Relaxed structures: As2SbTe3

In As2SbTe3, one Te atom in 18 (site 6 of 6) was replaced by P, Br or I. All runs used one cell of 36 atoms, in which the atoms and the lattice relaxed.

As2SbTe3 (P3m1), relaxed in PBE (VASP):
{"group": "P3m1", "cell": {"a": 4.158, "c": 23.482}, "sites": [["As", "1a", 0, 0, 0.8599], ["As", "1b", "1/3", "2/3", 0.2994], ["As", "1b", "1/3", "2/3", 0.5356], ["As", "1c", "2/3", "1/3", 0.7043], ["Sb", "1a", 0, 0, 0.1334], ["Sb", "1c", "2/3", "1/3", 0.4755], ["Te", "1a", 0, 0, 0.3662], ["Te", "1a", 0, 0, 0.6373], ["Te", "1b", "1/3", "2/3", 0.0571], ["Te", "1b", "1/3", "2/3", 0.7825], ["Te", "1c", "2/3", "1/3", 0.222], ["Te", "1c", "2/3", "1/3", 0.9268]]}

P substituting for Te (site 6 of 6) in As2SbTe3 (P3m1), 1 in 18, relaxed in PBE (VASP):
{"group": "P31m", "cell": {"a": 7.149, "c": 23.778}, "sites": [["As", "1a", 0, 0, 0.705], ["As", "2b", "1/3", "2/3", 0.7062], ["As", "3c", 0, 0.3341, 0.8612], ["As", "3c", 0, 0.6702, 0.5315], ["As", "3c", 0, 0.7115, 0.2938], ["P", "1a", 0, 0, 0.236], ["Sb", "1a", 0, 0, 0.4681], ["Sb", "2b", "1/3", "2/3", 0.4738], ["Sb", "3c", 0, 0.3351, 0.1366], ["Te", "1a", 0, 0, 0.9283], ["Te", "2b", "1/3", "2/3", 0.2192], ["Te", "2b", "1/3", "2/3", 0.9279], ["Te", "3c", 0, 0.334, 0.6391], ["Te", "3c", 0, 0.3342, 0.3632], ["Te", "3c", 0, 0.6561, 0.0604], ["Te", "3c", 0, 0.6664, 0.7837]]}

Br substituting for Te (site 6 of 6) in As2SbTe3 (P3m1), 1 in 18, relaxed in PBE (VASP):
{"group": "P31m", "cell": {"a": 7.246, "c": 23.407}, "sites": [["As", "1a", 0, 0, 0.2979], ["As", "2b", "1/3", "2/3", 0.2983], ["As", "3c", 0, 0.3333, 0.4636], ["As", "3c", 0, 0.3514, 0.6958], ["As", "3c", 0, 0.6662, 0.1435], ["Br", "1a", 0, 0, 0.7813], ["Sb", "1a", 0, 0, 0.522], ["Sb", "2b", "1/3", "2/3", 0.5232], ["Sb", "3c", 0, 0.659, 0.8647], ["Te", "1a", 0, 0, 0.077], ["Te", "2b", "1/3", "2/3", 0.0772], ["Te", "2b", "1/3", "2/3", 0.776], ["Te", "3c", 0, 0.3328, 0.2203], ["Te", "3c", 0, 0.3372, 0.9399], ["Te", "3c", 0, 0.6649, 0.6314], ["Te", "3c", 0, 0.6668, 0.3649]]}

I substituting for Te (site 6 of 6) in As2SbTe3 (P3m1), 1 in 18, relaxed in PBE (VASP) (doubtful):
{"group": "P31m", "cell": {"a": 7.262, "c": 23.388}, "sites": [["As", "1a", 0, 0, 0.7022], ["As", "2b", "1/3", "2/3", 0.7018], ["As", "3c", 0, 0.3338, 0.8563], ["As", "3c", 0, 0.6472, 0.3055], ["As", "3c", 0, 0.6665, 0.5371], ["I", "1a", 0, 0, 0.2216], ["Sb", "1a", 0, 0, 0.479], ["Sb", "2b", "1/3", "2/3", 0.4776], ["Sb", "3c", 0, 0.3457, 0.1328], ["Te", "1a", 0, 0, 0.9228], ["Te", "2b", "1/3", "2/3", 0.2236], ["Te", "2b", "1/3", "2/3", 0.9227], ["Te", "3c", 0, 0.3326, 0.37], ["Te", "3c", 0, 0.3334, 0.6353], ["Te", "3c", 0, 0.6672, 0.7798], ["Te", "3c", 0, 0.6674, 0.0576]]}
